Au4InAg (R3)

This crystal was built from Au4InSn (R3; itself made from Au5Sn by substitution) by replacing Sn by Ag.

How was it computed?
Structure relaxed by PBEsol in the program Quantum ESPRESSO. Relaxed separately: the machine-learned potential PET-OMAD-S.

Computing times, on virtual CPUs of a shared server
Method | k-points | One run
PBEsol (Quantum ESPRESSO) | 9×9×9 | 6.2 min on 8 CPUs
LAK (VASP) | 9×9×9 | not given
PET-OMAD-S | n/a | under 1 s on 1 CPU
One run is the wall time to compute the 6-atom cell from scratch, at fixed geometry with those k-points, plus any analysis of its bands, orbitals and charges, which differs between methods.

The density of states is a broadened average over interpolated bands, and can be 20% or more from the value at the Fermi level itself.

What does the calculation predict?
Property | PBEsol | PET-OMAD-S
Formation energy (eV/atom) | −0.108 | −0.096
Volume per atom (Å³) | 17.41 | 17.47
Bulk modulus (GPa) | n/a | 137
Density of states at E_F (states/eV per atom) | 0.29 | n/a

It has no band gap in PBEsol.

What is known of its stability?
At 0 K, PET-OMAD-S finds no imaginary vibration in a supercell of 48 atoms.

Where are the atoms?
The crystal is trigonal (R3). Its primitive cell in fractional coordinates:
a, b, c = 5.602, 5.602, 5.602 Å; α, β, γ = 53.2°, 53.2°, 53.2°
In 0.6677 0.6677 0.6677
Ag 0.9982 0.9982 0.9982
Au 0.3342 0.3342 0.3342
Au 0.1669 0.8358 0.4973
Au 0.8358 0.4973 0.1669
Au 0.4973 0.1669 0.8358